Computed properties of La3Mg2Ga (P-3m1)

This crystal was derived from La3In2Ga (P-3m1) by replacing In by Mg.

How was it computed?
Structure relaxed by PBEsol in our DFT code. Relaxed separately: the hybrid HSE06 (our DFT code), the machine-learned potential PET-MAD-S 1.6 and r2SCAN (our DFT code).

Computing times, on virtual CPUs of a shared AMD EPYC server
Method | k-points | One run
PBEsol (our DFT code) | 9×9×6 | 34 s on 1 CPU
r2SCAN (our DFT code) | 9×9×6 | 32 s on 1 CPU
mBEEF (VASP) | 9×9×6 | not given
HSE06 (our DFT code) | 7×7×5 | 36 s on 4 CPUs
PET-MAD-S 1.6 | n/a | under 1 s on 1 CPU
One run is the wall time to compute the 6-atom cell from scratch, at fixed geometry with those k-points, plus any analysis of its bands, orbitals and charges, which differs between methods.

HSE06 tends to make a metal's bands too wide and its moments too large, so a GGA is often nearer to measurement. The density of states is a broadened average over interpolated bands, and can be 20% or more from the value at the Fermi level itself.

Where are the atoms?
The crystal is trigonal (P-3m1). Its primitive cell in POSCAR format:
La3Mg2Ga
1.0
2.7041 4.6836 0
2.7041 -4.6836 0
0 0 -6.6356
Ga Mg La
1 2 3
Direct
0 0 0.5
0.3333 0.6667 0.8513
0.6667 0.3333 0.1487
0 0 0
0.3333 0.6667 0.3498
0.6667 0.3333 0.6502

What does the calculation predict?
Property | PBEsol | HSE06 | PET-MAD-S 1.6 | r2SCAN
Formation energy (eV/atom) | −0.244 | −0.321 | −0.297 | −0.286
Volume per atom (Å³) | 28.01 | 29.57 | 29.57 | 29.53
Bulk modulus (GPa) | 42 | 40 | 37 | 40
Density of states at E_F (states/eV per atom) | 0.96 | 0.82 | n/a | 0.97
Shear modulus (GPa) | 24 | 26 | 11 | 23
Debye temperature from elasticity (K) | 234 | 244 | 161 | 231

It has no band gap in PBEsol, and the states at the Fermi level are mainly La d. It has none in HSE06 either. LDA in the program GPAW has no result, as it didn't converge within the allowed steps.

What is known of its stability?
At 0 K, PBEsol finds no imaginary vibration at the zone centre, though PET-MAD-S 1.6 finds it unstable, with imaginary vibration in a supercell of 48 atoms (down to 38i cm⁻¹).